Relaxed structures: ZrNbSe2Te2

In ZrNbSe2Te2, every Nb atom was replaced by Ta or W. Each began in the structure of ZrNbSe2Te2, and the atoms and the lattice relaxed within its symmetry.

ZrWSe2Te2 (P2/m), unstable to distortion according to a learned potential, relaxed in PBEsol:
{"group": "P2/m", "cell": {"a": 6.16, "b": 3.512, "c": 6.605, "beta": 91.36}, "sites": [["Se", "2m", 0.3371, 0, 0.7591], ["Te", "2n", 0.1893, 0.5, 0.2949], ["W", "1e", 0.5, 0.5, 0], ["Zr", "1a", 0, 0, 0]]}
